Relaxed structures: Pd3Pb

In Pd3Pb, a fraction x of the Pb atoms was replaced by Sn. Every composition used one cell of 8 atoms with 2 of these sites, and the atoms and the lattice relaxed.

Pd6SnPb (Fm-3m), relaxed in LDA (ABINIT):
{"group": "Fm-3m", "cell": {"a": 7.941}, "sites": [["Pb", "4b", 0, 0, 0.5], ["Pd", "24d", 0, 0.25, 0.25], ["Sn", "4a", 0, 0, 0]]}
